Relaxed structures: Li4OsH6

In Li4OsH6, one Os atom in 4 was replaced by Co, Rh or Ir. All runs used one cell of 44 atoms, in which the atoms and the lattice relaxed.

Li4OsH6 (R-3c), relaxed in r2SCAN+rVV10 (our DFT code):
{"group": "R-3c", "cell": {"a": 8.128, "c": 9.978}, "sites": [["H", "36f", 0.0432, 0.1899, 0.4005], ["Li", "6a", 0, 0, 0.25], ["Li", "18e", 0, 0.3896, 0.25], ["Os", "6b", 0, 0, 0]]}

Li4OsH6 (R-3c), relaxed in MS1 (VASP):
{"group": "R-3c", "cell": {"a": 8.098, "c": 9.95}, "sites": [["H", "36f", 0.0452, 0.1911, 0.4], ["Li", "6a", 0, 0, 0.25], ["Li", "18e", 0, 0.3881, 0.25], ["Os", "6b", 0, 0, 0]]}

Co substituting for Os in Li4OsH6 (R-3c), 1 in 4, spin-polarized, relaxed in r2SCAN (our DFT code) (doubtful):
{"group": "R-3", "cell": {"a": 8.102, "c": 19.849}, "sites": [["Co", "3a", 0, 0, 0], ["H", "18f", 0.0398, 0.1888, 0.8007], ["H", "18f", 0.0401, 0.8622, 0.0469], ["H", "18f", 0.0403, 0.1899, 0.2995], ["H", "18f", 0.0469, 0.8555, 0.5502], ["Li", "6c", 0, 0, 0.1219], ["Li", "6c", 0, 0, 0.3749], ["Li", "18f", 0.0001, 0.6086, 0.1257], ["Li", "18f", 0.0049, 0.6104, 0.6259], ["Os", "3b", 0, 0, 0.5], ["Os", "6c", 0, 0, 0.2495]]}

Co substituting for Os in Li4OsH6 (R-3c), 1 in 4, spin-polarized, relaxed in PBEsol (our DFT code):
{"group": "R-3", "cell": {"a": 8.04, "c": 19.794}, "sites": [["Co", "3a", 0, 0, 0], ["H", "18f", 0.0385, 0.8622, 0.0461], ["H", "18f", 0.0385, 0.1902, 0.8006], ["H", "18f", 0.0393, 0.1916, 0.2996], ["H", "18f", 0.0491, 0.855, 0.5503], ["Li", "6c", 0, 0, 0.122], ["Li", "6c", 0, 0, 0.375], ["Li", "18f", 0.0008, 0.3895, 0.8737], ["Li", "18f", 0.0042, 0.6153, 0.626], ["Os", "3b", 0, 0, 0.5], ["Os", "6c", 0, 0, 0.2495]]}

Co substituting for Os in Li4OsH6 (R-3c), 1 in 4, spin-polarized, relaxed in r2SCAN+rVV10 (our DFT code):
{"group": "R-3", "cell": {"a": 8.053, "c": 19.714}, "sites": [["Co", "3a", 0, 0, 0], ["H", "18f", 0.0387, 0.1895, 0.8011], ["H", "18f", 0.039, 0.8604, 0.0473], ["H", "18f", 0.0393, 0.1907, 0.2997], ["H", "18f", 0.0459, 0.8537, 0.5505], ["Li", "6c", 0, 0, 0.1217], ["Li", "6c", 0, 0, 0.3749], ["Li", "18f", 0.0001, 0.6153, 0.1258], ["Li", "18f", 0.0049, 0.6167, 0.6259], ["Os", "3b", 0, 0, 0.5], ["Os", "6c", 0, 0, 0.2494]]}

Co substituting for Os in Li4OsH6 (R-3c), 1 in 4, spin-polarized, relaxed in MS1 (VASP):
{"group": "R-3", "cell": {"a": 8.042, "c": 19.685}, "sites": [["Co", "3a", 0, 0, 0], ["H", "18f", 0.0403, 0.1902, 0.8012], ["H", "18f", 0.0406, 0.1913, 0.3], ["H", "18f", 0.0426, 0.8614, 0.0479], ["H", "18f", 0.0477, 0.8549, 0.5507], ["Li", "6c", 0, 0, 0.1217], ["Li", "6c", 0, 0, 0.3751], ["Li", "18f", 0.0003, 0.6131, 0.1261], ["Li", "18f", 0.0037, 0.6137, 0.6263], ["Os", "3b", 0, 0, 0.5], ["Os", "6c", 0, 0, 0.2494]]}

Rh substituting for Os in Li4OsH6 (R-3c), 1 in 4, spin-polarized, relaxed in r2SCAN (our DFT code) (doubtful):
{"group": "R-3", "cell": {"a": 8.169, "c": 20.065}, "sites": [["H", "18f", 0.0397, 0.1885, 0.3], ["H", "18f", 0.0407, 0.1879, 0.7991], ["H", "18f", 0.0477, 0.8571, 0.5497], ["H", "18f", 0.0484, 0.8606, 0.0492], ["Li", "6c", 0, 0, 0.1251], ["Li", "6c", 0, 0, 0.3756], ["Li", "18f", 0.0001, 0.6044, 0.1258], ["Li", "18f", 0.003, 0.3882, 0.3746], ["Os", "3b", 0, 0, 0.5], ["Os", "6c", 0, 0, 0.2505], ["Rh", "3a", 0, 0, 0]]}

Rh substituting for Os in Li4OsH6 (R-3c), 1 in 4, spin-polarized, relaxed in PBEsol (our DFT code):
{"group": "R-3", "cell": {"a": 8.104, "c": 19.976}, "sites": [["H", "18f", 0.0386, 0.8485, 0.3001], ["H", "18f", 0.0394, 0.85, 0.7993], ["H", "18f", 0.0457, 0.1881, 0.0492], ["H", "18f", 0.0474, 0.1923, 0.5498], ["Li", "6c", 0, 0, 0.1251], ["Li", "6c", 0, 0, 0.3755], ["Li", "18f", 0.0003, 0.6089, 0.874], ["Li", "18f", 0.0027, 0.6194, 0.3746], ["Os", "3b", 0, 0, 0.5], ["Os", "6c", 0, 0, 0.2505], ["Rh", "3a", 0, 0, 0]]}

Rh substituting for Os in Li4OsH6 (R-3c), 1 in 4, spin-polarized, relaxed in r2SCAN+rVV10 (our DFT code):
{"group": "R-3", "cell": {"a": 8.118, "c": 19.925}, "sites": [["H", "18f", 0.0386, 0.1893, 0.3003], ["H", "18f", 0.0395, 0.1886, 0.7995], ["H", "18f", 0.0466, 0.8553, 0.5501], ["H", "18f", 0.0473, 0.8587, 0.0496], ["Li", "6c", 0, 0, 0.125], ["Li", "6c", 0, 0, 0.3755], ["Li", "18f", 0, 0.389, 0.8741], ["Li", "18f", 0.0029, 0.3816, 0.3746], ["Os", "3b", 0, 0, 0.5], ["Os", "6c", 0, 0, 0.2505], ["Rh", "3a", 0, 0, 0]]}

Rh substituting for Os in Li4OsH6 (R-3c), 1 in 4, spin-polarized, relaxed in MS1 (VASP):
{"group": "R-3", "cell": {"a": 8.098, "c": 19.878}, "sites": [["H", "18f", 0.04, 0.8498, 0.3008], ["H", "18f", 0.0409, 0.8514, 0.7995], ["H", "18f", 0.0489, 0.1925, 0.5503], ["H", "18f", 0.0511, 0.1904, 0.0501], ["Li", "6c", 0, 0, 0.1254], ["Li", "6c", 0, 0, 0.376], ["Li", "18f", 0.0001, 0.6113, 0.8739], ["Li", "18f", 0.0033, 0.6222, 0.3743], ["Os", "3b", 0, 0, 0.5], ["Os", "6c", 0, 0, 0.2507], ["Rh", "3a", 0, 0, 0]]}

Ir substituting for Os in Li4OsH6 (R-3c), 1 in 4, spin-polarized, relaxed in r2SCAN (our DFT code) (doubtful):
{"group": "R-3", "cell": {"a": 8.198, "c": 20.175}, "sites": [["H", "18f", 0.0393, 0.188, 0.2999], ["H", "18f", 0.0411, 0.1876, 0.7987], ["H", "18f", 0.0492, 0.8622, 0.0487], ["H", "18f", 0.0511, 0.86, 0.5496], ["Ir", "3a", 0, 0, 0], ["Li", "6c", 0, 0, 0.126], ["Li", "6c", 0, 0, 0.3757], ["Li", "18f", 0.0009, 0.4029, 0.8735], ["Li", "18f", 0.005, 0.3908, 0.3746], ["Os", "3b", 0, 0, 0.5], ["Os", "6c", 0, 0, 0.2507]]}

Ir substituting for Os in Li4OsH6 (R-3c), 1 in 4, spin-polarized, relaxed in PBEsol (our DFT code):
{"group": "R-3", "cell": {"a": 8.131, "c": 20.074}, "sites": [["H", "18f", 0.0382, 0.1895, 0.3001], ["H", "18f", 0.0399, 0.1891, 0.7989], ["H", "18f", 0.0459, 0.8581, 0.0488], ["H", "18f", 0.0498, 0.8572, 0.5497], ["Ir", "3a", 0, 0, 0], ["Li", "6c", 0, 0, 0.1259], ["Li", "6c", 0, 0, 0.3756], ["Li", "18f", 0.0013, 0.3974, 0.8734], ["Li", "18f", 0.0046, 0.3849, 0.3746], ["Os", "3b", 0, 0, 0.5], ["Os", "6c", 0, 0, 0.2507]]}

Ir substituting for Os in Li4OsH6 (R-3c), 1 in 4, spin-polarized, relaxed in r2SCAN+rVV10 (our DFT code):
{"group": "R-3", "cell": {"a": 8.143, "c": 20.03}, "sites": [["H", "18f", 0.0381, 0.1889, 0.3002], ["H", "18f", 0.0396, 0.1884, 0.7991], ["H", "18f", 0.0478, 0.86, 0.049], ["H", "18f", 0.05, 0.858, 0.55], ["Ir", "3a", 0, 0, 0], ["Li", "6c", 0, 0, 0.1258], ["Li", "6c", 0, 0, 0.3756], ["Li", "18f", 0.0012, 0.3958, 0.8733], ["Li", "18f", 0.0047, 0.3836, 0.3746], ["Os", "3b", 0, 0, 0.5], ["Os", "6c", 0, 0, 0.2507]]}
